Hf3AgCu2 (P4/mmm)

Hf3AgCu2 was built from Hf3RhCu2 (P4/mmm) by replacing Rh by Ag.

How was it computed?
r2SCAN: meta-GGA DFT (our DFT code), gave the structure
HSE06: hybrid DFT (our DFT code), relaxed for itself

Computing times, on virtual CPUs of a shared AMD EPYC server
Method | k-points | One run
r2SCAN (our DFT code) | 12×12×4 | 56 s on 1 CPU
r2SCAN+SOC (our DFT code) | 12×12×4 | 77 s on 2 CPUs
TM (VASP) | 12×12×4 | not given
HSE06 (our DFT code) | 10×10×3 | 51 s on 6 CPUs
One run is the wall time to compute the 6-atom cell from scratch, at fixed geometry with those k-points, plus any analysis of its bands, orbitals and charges, which differs between methods.

The plasma energy is the unscreened one, from the bands' slopes on the Fermi surface, which was sampled on a fine grid of its own, and not on the k-mesh. It is not the plasmon's energy, which is shifted by transitions between bands. Among metals that have been measured, Drude fits to optical data mostly come within 10% of such values for simple and noble metals. They are up to about 40% lower for transition metals and their compounds, and lower still for strongly correlated ones. The mean over directions is a root mean square, and can be far from the value in any one direction: here the values in the basal plane and along c differ by a factor of up to 1.6. Spin-orbit coupling can matter with Hf: in tests on metals with 5d elements, it lowered the plasma energy by 5% typically and 17% at most. The product ρλ of resistivity and mean free path follows from the Fermi surface alone, which was sampled on a fine grid of its own, and not on the k-mesh. It assumes one mean free path λ for all electrons, and gives neither ρ nor λ by itself. The smaller it is, the less resistivity a thin film's or wire's surfaces add. As a guide to real films it is rough: among metals that have been measured, fits to resistivity against thickness match it for some, and are larger for most, at times tenfold. The mean over directions is a harmonic one, and can be far from the value in any one direction: here the values in the basal plane and along c differ by a factor of up to 2.5. Spin-orbit coupling can matter with Hf: in tests on W and Pt, it raised ρλ by 10 to 25%. HSE06 tends to make a metal's bands too wide and its moments too large, so a GGA is often nearer to measurement.

Where are the atoms?
The crystal is tetragonal (P4/mmm). Its primitive cell in extended XYZ format, in Å:
6
Lattice="3.1936 0 0 0 3.1936 0 0 0 10.3509" pbc="T T T"
Cu 1.597 1.597 1.574
Cu 1.597 1.597 8.777
Ag 1.597 1.597 5.175
Hf 0 0 0
Hf 0 0 3.236
Hf 0 0 7.115

What is known of its stability?
At 0 K, PBEsol in our DFT code finds an imaginary vibration in a supercell of 192 atoms, which may only come from too few k-points.

What does the calculation predict?
Method | Formation energy (eV/atom) | Volume per atom (Å³) | Drude plasma energy (mean over directions), in eV | Resistivity times mean free path, ρλ (mean over directions), in 10⁻¹⁶ Ω m²
r2SCAN | −0.014 | 17.60 | 3.58 | 11.4
HSE06 | 0.035 | 17.99 | n/a | n/a

It has no band gap in r2SCAN, and the states at the Fermi level are mainly Hf d. It has none in HSE06 either.